Relaxed structures: NbOBrI

In a sheet of NbOBrI, every Nb atom was replaced by V or Ta. Each began in the structure of NbOBrI, and the atoms and the in-plane lattice relaxed within its symmetry.

A sheet of VOBrI, spin-polarized, relaxed in PBE (VASP) (doubtful):
8
Lattice="3.7973 0 0 0 7.5978 0 0 0 17.4119" pbc="T T F"
I 0.05 0 6.794
Br 0.049 3.799 6.949
O 1.913 1.942 8.706
V 3.567 1.964 8.706
V 3.567 5.634 8.706
O 1.913 5.656 8.706
Br 0.049 3.799 10.463
I 0.05 0 10.618

A sheet of TaOBrI, relaxed in PBE (VASP) (doubtful):
8
Lattice="3.8885 0 0 0 7.2001 0 0 0 17.6006" pbc="T T F"
I 3.859 0 6.48
Br 3.859 3.6 7.046
Ta 3.858 1.546 8.8
O 1.914 1.601 8.8
O 1.914 5.599 8.8
Ta 3.858 5.654 8.8
Br 3.859 3.6 10.555
I 3.859 0 11.12

A sheet of VOBrI, held on the lattice of NbOBrI, spin-polarized, relaxed in PBE (VASP):
8
Lattice="3.933 0 0 0 7.2585 0 0 0 17.5734" pbc="T T F"
I 0.069 0 6.828
Br 0.066 3.629 7.006
O 2.004 1.844 8.787
V 3.638 1.865 8.787
O 2.004 5.415 8.787
V 3.638 5.393 8.787
Br 0.066 3.629 10.567
I 0.069 0 10.745
